Hexagonal TiPdPt from first principles

This crystal was built from TiIrPt (P63/mmc) by replacing Ir by Pd.

Structure relaxed by r2SCAN in our DFT code. Relaxed separately: PBEsol (our DFT code).

Computing times, on virtual CPUs of a shared AMD EPYC server
Method | k-points | One run
r2SCAN (our DFT code) | 9×9×7 | 37 s on 1 CPU
PBEsol (our DFT code) | 9×9×7 | 18 s on 1 CPU
OFR2 (VASP) | 9×9×7 | not given
r2SCAN+rVV10 (VASP) | 9×9×7 | not given
HSE06 (our DFT code) | 7×7×6 | 32 s on 4 CPUs
RPA@r2SCAN (VASP) | n/a | not given
PBEsol+DMFT (w2dynamics) | 14×14×10 | not given
One run is the wall time to compute the 6-atom cell from scratch, at fixed geometry with those k-points, plus any analysis of its bands, orbitals and charges, which differs between methods. The RPA's time for a cell covers about twenty starts of its program, on the primitive cell and several k-meshes, which count as one run. DMFT's k-points and times are for primitive cells, which can have fewer atoms, and one run covers its bands and all the iterations of its loop.

A machine-learned potential finds that this structure, once disturbed, distorts and gains at least 25 meV per atom. The plasma energy is the unscreened one, from the bands' slopes on the Fermi surface, which was sampled on a fine grid of its own, and not on the k-mesh. It is not the plasmon's energy, which is shifted by transitions between bands. Among metals that have been measured, Drude fits to optical data mostly come within 10% of such values for simple and noble metals. They are up to about 40% lower for transition metals and their compounds, and lower still for strongly correlated ones. The mean over directions is a root mean square. Spin-orbit coupling can matter with Pt: in tests on metals with 5d elements, it lowered the plasma energy by 5% typically and 17% at most. The product ρλ of resistivity and mean free path follows from the Fermi surface alone, which was sampled on a fine grid of its own, and not on the k-mesh. It assumes one mean free path λ for all electrons, and gives neither ρ nor λ by itself. The smaller it is, the less resistivity a thin film's or wire's surfaces add. As a guide to real films it is rough: among metals that have been measured, fits to resistivity against thickness match it for some, and are larger for most, at times tenfold. The mean over directions is a harmonic one, and can be far from the value in any one direction: here the values in the basal plane and along c differ by a factor of up to 1.5. Spin-orbit coupling can matter with Pt: in tests on W and Pt, it raised ρλ by 10 to 25%.

The crystal is hexagonal (P63/mmc). Its primitive cell in POSCAR format:
TiPdPt
1.0
4.4446 0 0
-2.2223 3.8491 0
0 0 5.39
Ti Pd Pt
2 2 2
Direct
0.3333 0.6667 0.25
0.6667 0.3333 0.75
0 0 0
0 0 0.5
0.3333 0.6667 0.75
0.6667 0.3333 0.25

At 0 K, the machine-learned potential PET-OMAD-S finds no imaginary vibration in a supercell of 48 atoms. The RPA's numerical error is about 5 meV per atom in a crystal with a clear gap and 15 in one without, or at times three times that, so it doesn't resolve smaller differences. In RPA@r2SCAN (VASP), at the r2SCAN geometry, this crystal's formation energy from the elements is −0.787 eV/atom.

Property | r2SCAN | PBEsol
Formation energy (eV/atom) | −0.826 | −0.781
Volume per atom (Å³) | 15.37 | 15.07
Drude plasma energy (mean over directions), in eV | 4.64 | 4.48
Resistivity times mean free path, ρλ (mean over directions), in 10⁻¹⁶ Ω m² | 10.0 | 10.3

It has no band gap in r2SCAN. It has none in HSE06 either. Dynamical mean-field theory (PBEsol+DMFT in w2dynamics; U = 5.1 eV and J = 0.7 eV on Pd d; U = 3.7 eV and J = 0.57 eV on Ti d) describes the paramagnet at 600 K. Such results depend on U and J. The paramagnet is a Fermi liquid. It has a mass enhancement of 1.2 and no large unscreened d moment.